Fe2NiCu (Cm)

Fe2NiCu was built from Co2NiCu (Cm; itself made from Co by substitution) by replacing Co by Fe.

Structure relaxed by LDA in the program VASP. Also run on that structure: all-electron PBE (FLEUR). Relaxed separately: the machine-learned potential PET-OMat-S.

Computing times, on virtual CPUs of a shared server
Method | k-points | One run
LDA (VASP) | 16×10×16 | not given
PBE (FLEUR) | 16×10×16 | 16 min on 8 CPUs
PET-OMat-S | n/a | under 1 s on 1 CPU
One run is the wall time to compute the 4-atom cell from scratch, at fixed geometry with those k-points, plus any analysis of its bands, orbitals and charges, which differs between methods.

The density of states is a broadened average over interpolated bands, and can be 20% or more from the value at the Fermi level itself. The Fermi velocity is from interpolated bands, which at times puts it 10 to 20% too low. Bulk Fe2NiCu was computed with parallel spins. At its relaxed geometry under LDA, one antiparallel start ends about 55 meV per magnetic atom higher, and no other order was tried.

The crystal is monoclinic (Cm). Its primitive cell in POSCAR format:
Fe2NiCu
1.0
0 2.4178 0
-1.9969 0 3.8482
4.5344 -1.2089 -0.0086
Fe Ni Cu
2 1 1
Direct
0.8764 0.5371 0.7528
0.1263 0.4657 0.2526
0.6229 0.959 0.2457
0.3745 0.0382 0.749

Property | Method and value
Formation energy (eV/atom) | LDA gives 0.102, PET-OMat-S gives 0.077
Spin moment per atom (μB) | LDA gives 1.25, PBE gives 1.35
Volume per atom (Å³) | LDA gives 10.54, PET-OMat-S gives 11.49
Bulk modulus (GPa) | PET-OMat-S gives 142
Density of states at E_F (states/eV per atom) | LDA gives 0.95, PBE gives 0.77
Mean Fermi velocity (10⁵ m/s) | LDA gives 2.7, PBE gives 3.2

It has no band gap in LDA, and the states at the Fermi level are mainly Fe d and Ni d.

At 0 K, PET-OMat-S finds no imaginary vibration in a supercell of 64 atoms. In LDA it is unstable against its elements.